Computed properties of YSbO3 (R3m)

This crystal was built from InSbO3 (R3m) by replacing In by Y.

How was it computed?
Structure relaxed by r2SCAN in the program VASP. Also run on that structure: the hybrid HSE06 (VASP). Relaxed separately: PBEsol (Quantum ESPRESSO).

Computing times, on virtual CPUs of a shared Intel Xeon server
Method | k-points | One run
r2SCAN (VASP) | 6×6×6 | not given
PBEsol (Quantum ESPRESSO) | 6×6×6 | 1.7 min on 1 CPU
mBJ (VASP) | 6×6×6 | not given
LMBJ (VASP) | 6×6×6 | not given
M06-HF (VASP) | 4×4×4 | not given
HSE06 (VASP) | 4×4×4 | not given
HSE06+BSE (VASP) | 9×9×9 | not given
One run is the wall time to compute the 5-atom cell from scratch, at fixed geometry with those k-points, plus any analysis of its bands, orbitals and charges, which differs between methods. The time of a method with +BSE in its name includes its semilocal bands and screening, but not the run whose gap it borrows.

Spin-orbit coupling is left out of the properties listed below, though the crystal holds Sb.

What does the calculation predict?
Property | Method and value
Band gap (eV) | r2SCAN gives 3.96, HSE06 gives 4.76, PBEsol gives 3.38
Formation energy (eV/atom) | r2SCAN gives −2.661, PBEsol gives −2.426
Volume per atom (Å³) | r2SCAN gives 17.72, PBEsol gives 17.40
Bulk modulus (GPa) | PBEsol gives 70
Harmonic-mean electron mass (m_e) | r2SCAN gives 0.675, PBEsol gives 0.685
Harmonic-mean hole mass (m_e) | PBEsol gives 2.10

In r2SCAN the gap is indirect; the valence edge is mainly O p; the conduction edge is mainly Sb p and O p. M06-HF typically makes a semiconductor's gap 4.5 eV too wide. The hybrid M06-HF in the program VASP disagrees on the band gap, giving 10.73 eV. Excitons were added by the Bethe-Salpeter equation (HSE06+BSE, in VASP), on PBEsol bands moved rigidly to the gap of HSE06. In tests, such excitons' binding energies lay up to 35% above those of published calculations. The ions are held still. In a polar crystal their screening weakens the real binding, at times severalfold if it is well under 1 eV. The equation's k-mesh and limited bands can put its refractive index 5% off, or 10% near the absorption edge. HSE06's gap is often 1 to 3 eV too narrow in a wide-gap crystal, and about 1 eV in a thin film, which puts the excitons too low by as much, and an index up to 15% too high. In HSE06+BSE, the lowest direct exciton's binding energy is 0.56 eV, the lowest bright exciton's energy is 4.43 eV and the mean refractive index at 589 nm is 2.11. The binding energy counts from the smallest direct gap, and that exciton is bright.

What is known of its stability?
At 0 K, r2SCAN finds no imaginary vibration at the zone centre, though the machine-learned potential MACE-MPA-0 finds it unstable, with imaginary vibration in a supercell of 40 atoms (down to 43i cm⁻¹).

Where are the atoms?
The crystal is trigonal (R3m). Its primitive cell in POSCAR format:
YSbO3
1.0
3.1106 1.7959 2.6428
-3.1106 1.7959 2.6428
0 -3.5918 2.6428
O Y Sb
3 1 1
Direct
0.0825 0.5173 0.0825
0.0825 0.0825 0.5173
0.5173 0.0825 0.0825
0.998 0.998 0.998
0.3823 0.3823 0.3823